Relaxed structures: GaAl3PAs3

In GaAl3PAs3, every As atom was replaced by N or Sb. Each began in the structure of GaAl3PAs3, and the atoms and the lattice relaxed within its symmetry.

GaAl3PAs3 (Pm), relaxed in r2SCAN (VASP):
{"group": "Pm", "cell": {"a": 5.62, "b": 3.976, "c": 7.953, "beta": 90.03}, "sites": [["Al", "1a", 0.0039, 0, 0.9999], ["Al", "1a", 0.9877, 0, 0.5001], ["Al", "1b", 0.5038, 0.5, 0.2564], ["As", "1a", 0.2495, 0, 0.7463], ["As", "1a", 0.2497, 0, 0.2539], ["As", "1b", 0.7502, 0.5, 0.0001], ["Ga", "1b", 0.5044, 0.5, 0.7434], ["P", "1b", 0.7506, 0.5, 0.4998]]}

GaAl3PAs3 (Pm), relaxed in PBEsol (VASP):
{"group": "Pm", "cell": {"a": 5.618, "b": 3.978, "c": 7.954, "beta": 90.02}, "sites": [["Al", "1a", 0.0042, 0, 0.9997], ["Al", "1a", 0.987, 0, 0.5003], ["Al", "1b", 0.5042, 0.5, 0.2567], ["As", "1a", 0.2495, 0, 0.2542], ["As", "1a", 0.2505, 0, 0.746], ["As", "1b", 0.7497, 0.5, 0.9995], ["Ga", "1b", 0.5044, 0.5, 0.7431], ["P", "1b", 0.7504, 0.5, 0.5004]]}

GaAl3PAs3 (Pm), relaxed in LDA (GPAW):
{"group": "Pm", "cell": {"a": 5.58, "b": 3.95, "c": 7.901, "beta": 90.04}, "sites": [["Al", "1a", 0.0041, 0, 0.9999], ["Al", "1a", 0.9876, 0, 0.4998], ["Al", "1b", 0.504, 0.5, 0.2564], ["As", "1a", 0.2491, 0, 0.7462], ["As", "1a", 0.2499, 0, 0.2539], ["As", "1b", 0.7503, 0.5, 0.0003], ["Ga", "1b", 0.504, 0.5, 0.7439], ["P", "1b", 0.7511, 0.5, 0.4996]]}

GaAl3PN3 (Pm), relaxed in r2SCAN (VASP):
{"group": "Pm", "cell": {"a": 4.581, "b": 3.292, "c": 6.676, "beta": 90.5}, "sites": [["Al", "1a", 0.0833, 0, 0.5001], ["Al", "1a", 0.9806, 0, 0.9974], ["Al", "1b", 0.4716, 0.5, 0.7856], ["Ga", "1b", 0.4806, 0.5, 0.219], ["N", "1a", 0.2344, 0, 0.2291], ["N", "1a", 0.2494, 0, 0.7726], ["N", "1b", 0.7522, 0.5, 0.9928], ["P", "1b", 0.748, 0.5, 0.5035]]}

GaAl3PN3 (Pm), relaxed in PBEsol (VASP):
{"group": "Pm", "cell": {"a": 4.577, "b": 3.279, "c": 6.701, "beta": 90.49}, "sites": [["Al", "1a", 0.0898, 0, 0.5], ["Al", "1a", 0.9796, 0, 0.9976], ["Al", "1b", 0.4702, 0.5, 0.7864], ["Ga", "1b", 0.48, 0.5, 0.2178], ["N", "1a", 0.2353, 0, 0.2281], ["N", "1a", 0.2479, 0, 0.7735], ["N", "1b", 0.7513, 0.5, 0.9935], ["P", "1b", 0.7458, 0.5, 0.5031]]}

GaAl3PN3 (Pm), relaxed in LDA (GPAW):
{"group": "Pm", "cell": {"a": 4.566, "b": 3.265, "c": 6.67, "beta": 90.58}, "sites": [["Al", "1a", 0.0893, 0, 0.5002], ["Al", "1a", 0.9798, 0, 0.9967], ["Al", "1b", 0.4698, 0.5, 0.7864], ["Ga", "1b", 0.4805, 0.5, 0.2184], ["N", "1a", 0.2313, 0, 0.2285], ["N", "1a", 0.2486, 0, 0.7734], ["N", "1b", 0.7532, 0.5, 0.9913], ["P", "1b", 0.7475, 0.5, 0.5052]]}

GaAl3PSb3 (Pm), relaxed in r2SCAN (VASP):
{"group": "Pm", "cell": {"a": 5.979, "b": 4.234, "c": 8.491, "beta": 90.07}, "sites": [["Al", "1a", 0.0131, 0, 0.9993], ["Al", "1a", 0.9609, 0, 0.5004], ["Al", "1b", 0.5145, 0.5, 0.2716], ["Ga", "1b", 0.513, 0.5, 0.7292], ["P", "1b", 0.7503, 0.5, 0.5005], ["Sb", "1a", 0.2489, 0, 0.2624], ["Sb", "1a", 0.2511, 0, 0.7378], ["Sb", "1b", 0.7482, 0.5, 0.9988]]}

GaAl3PSb3 (Pm), relaxed in PBEsol (VASP):
{"group": "Pm", "cell": {"a": 5.962, "b": 4.226, "c": 8.469, "beta": 90.07}, "sites": [["Al", "1a", 0.0135, 0, 0.9991], ["Al", "1a", 0.9599, 0, 0.5006], ["Al", "1b", 0.5149, 0.5, 0.2717], ["Ga", "1b", 0.513, 0.5, 0.7288], ["P", "1b", 0.7507, 0.5, 0.5011], ["Sb", "1a", 0.2487, 0, 0.2629], ["Sb", "1a", 0.2518, 0, 0.7373], ["Sb", "1b", 0.7475, 0.5, 0.9984]]}

GaAl3PSb3 (Pm), relaxed in LDA (GPAW):
{"group": "Pm", "cell": {"a": 5.906, "b": 4.186, "c": 8.389, "beta": 90.1}, "sites": [["Al", "1a", 0.0132, 0, 0.9991], ["Al", "1a", 0.9613, 0, 0.5003], ["Al", "1b", 0.5143, 0.5, 0.2708], ["Ga", "1b", 0.512, 0.5, 0.7306], ["P", "1b", 0.7511, 0.5, 0.5006], ["Sb", "1a", 0.2489, 0, 0.2624], ["Sb", "1a", 0.2513, 0, 0.7376], ["Sb", "1b", 0.7479, 0.5, 0.9987]]}

GaAl3PSb3 (Pm), held on the lattice of GaAl3PAs3, relaxed in r2SCAN (VASP) (doubtful: two programs disagree under PBEsol):
{"group": "Pm", "cell": {"a": 5.62, "b": 3.976, "c": 7.953, "beta": 90.03}, "sites": [["Al", "1a", 0.0159, 0, 0.0011], ["Al", "1a", 0.954, 0, 0.5016], ["Al", "1b", 0.5173, 0.5, 0.2704], ["Ga", "1b", 0.5135, 0.5, 0.727], ["P", "1b", 0.7547, 0.5, 0.5001], ["Sb", "1a", 0.2491, 0, 0.2665], ["Sb", "1a", 0.2504, 0, 0.7366], ["Sb", "1b", 0.7452, 0.5, 0.9968]]}

GaAl3PSb3 (Pm), held on the lattice of GaAl3PAs3, relaxed in PBEsol (VASP) (doubtful: two programs disagree under PBEsol):
{"group": "Pm", "cell": {"a": 5.618, "b": 3.978, "c": 7.954, "beta": 90.02}, "sites": [["Al", "1a", 0.0169, 0, 0.9997], ["Al", "1a", 0.9526, 0, 0.5004], ["Al", "1b", 0.518, 0.5, 0.2717], ["Ga", "1b", 0.5132, 0.5, 0.728], ["P", "1b", 0.7548, 0.5, 0.5021], ["Sb", "1a", 0.2491, 0, 0.2661], ["Sb", "1a", 0.2506, 0, 0.7345], ["Sb", "1b", 0.7448, 0.5, 0.9974]]}

GaAl3PSb3 (Pm), held on the lattice of GaAl3PAs3, relaxed in LDA (GPAW):
{"group": "Pm", "cell": {"a": 5.58, "b": 3.951, "c": 7.901, "beta": 90.04}, "sites": [["Al", "1a", 0.0151, 0, 0.0245], ["Al", "1a", 0.9513, 0, 0.5213], ["Al", "1b", 0.5181, 0.5, 0.2471], ["Ga", "1b", 0.5064, 0.5, 0.7062], ["P", "1b", 0.7565, 0.5, 0.4806], ["Sb", "1a", 0.2493, 0, 0.7565], ["Sb", "1a", 0.2543, 0, 0.2885], ["Sb", "1b", 0.749, 0.5, 0.9753]]}
